Relaxed structures: Pt2CuIn4

Films of Pt2CuIn4 with (10-11) faces were cut to different thicknesses. Each has the bulk's composition, and bare surfaces. Indices refer to the conventional cell of the ordered crystal (R-3m). The in-plane lattice was held at the bulk's, and all atoms relaxed.

Pt2CuIn4 (R-3m), relaxed in PBEsol:
{"group": "R-3m", "cell": {"a": 4.29, "c": 26.939}, "sites": [["Cu", "3a", 0, 0, 0], ["In", "6c", 0, 0, 0.1996], ["In", "6c", 0, 0, 0.3801], ["Pt", "6c", 0, 0, 0.0944]]}

The (10-11) surface of Pt2CuIn4 (R-3m), 3.7 Å film, relaxed in r2SCAN:
7
Lattice="9.3662 -0.0015 0 -0.9934 4.1993 0 0 0 15.7977" pbc="T T F"
In 1.742 0.412 6.97
In 5.079 3.419 7.017
Pt 2.542 2.818 7.766
Cu 0 2.217 7.899
Pt 6.824 1.614 8.032
In 4.287 1.014 8.78
In 7.624 4.021 8.828

The (10-11) surface of Pt2CuIn4 (R-3m), 3.7 Å film, relaxed in PBEsol:
7
Lattice="9.3143 -0.0007 0 -0.9876 4.1747 0 0 0 15.7977" pbc="T T F"
In 1.726 0.408 6.96
In 5.051 3.399 7.019
Pt 2.522 2.801 7.768
Cu 0 2.204 7.899
Pt 6.792 1.607 8.029
In 4.263 1.009 8.779
In 7.588 3.999 8.837

The (10-11) surface of Pt2CuIn4 (R-3m), 7.4 Å film, relaxed in r2SCAN:
14
Lattice="9.3662 -0.0015 0 -0.9934 4.1993 0 0 0 19.4777" pbc="T T F"
In 1.511 0.357 6.928
In 5.106 3.425 6.977
Pt 2.426 2.791 7.616
Cu -0.094 2.195 8.021
Pt 6.787 1.606 8.173
In 4.137 0.979 8.667
In 7.631 4.022 9.21
In 1.734 2.627 10.267
In 6.222 1.472 10.811
Pt 3.572 0.845 11.304
Cu 1.086 0.257 11.456
Pt 6.939 3.859 11.862
In 8.848 2.093 12.549
In 4.259 3.225 12.501

The (10-11) surface of Pt2CuIn4 (R-3m), 7.4 Å film, relaxed in PBEsol:
14
Lattice="9.3143 -0.0007 0 -0.9876 4.1747 0 0 0 19.4777" pbc="T T F"
In 1.498 0.354 6.948
In 5.099 3.41 7.011
Pt 2.428 2.778 7.602
Cu -0.079 2.186 8.042
Pt 6.768 1.601 8.185
In 4.12 0.975 8.669
In 7.604 4.003 9.236
In 1.71 2.609 10.242
In 6.182 1.462 10.808
Pt 3.533 0.836 11.293
Cu 1.066 0.252 11.436
Pt 6.886 3.833 11.875
In 8.804 2.083 12.529
In 4.215 3.201 12.467

The (10-11) surface of Pt2CuIn4 (R-3m), 11.0 Å film, relaxed in r2SCAN:
21
Lattice="9.3662 -0.0015 0 -0.9934 4.1993 0 0 0 23.1577" pbc="T T F"
In 1.473 0.349 6.924
In 5.124 3.429 7.106
Pt 2.411 2.788 7.591
Cu -0.104 2.193 8.006
Pt 6.794 1.607 8.197
In 4.121 0.975 8.628
In 7.671 4.032 9.268
In 1.573 2.589 10.25
In 6.19 1.464 10.82
Pt 3.476 0.822 11.25
Cu 0.993 0.235 11.579
Pt 6.882 3.845 11.908
In 4.168 3.203 12.337
In 8.785 2.078 12.908
In 2.688 0.636 13.89
In 6.238 3.693 14.53
Pt 3.564 3.06 14.961
Cu 1.096 2.476 15.152
Pt 7.947 1.88 15.567
In 5.234 1.238 16.051
In 0.512 0.121 16.234

The (10-11) surface of Pt2CuIn4 (R-3m), 11.0 Å film, relaxed in PBEsol:
21
Lattice="9.3143 -0.0007 0 -0.9876 4.1747 0 0 0 23.1577" pbc="T T F"
In 1.468 0.347 6.943
In 5.106 3.412 7.136
Pt 2.41 2.774 7.596
Cu -0.092 2.182 8.015
Pt 6.774 1.603 8.212
In 4.107 0.971 8.643
In 7.652 4.014 9.29
In 1.554 2.572 10.243
In 6.159 1.457 10.824
Pt 3.455 0.817 11.247
Cu 0.987 0.234 11.579
Pt 6.846 3.824 11.911
In 4.142 3.184 12.334
In 8.747 2.069 12.915
In 2.649 0.627 13.868
In 6.194 3.67 14.515
Pt 3.527 3.038 14.946
Cu 1.079 2.459 15.143
Pt 7.891 1.867 15.562
In 5.195 1.229 16.022
In 0.506 0.12 16.215
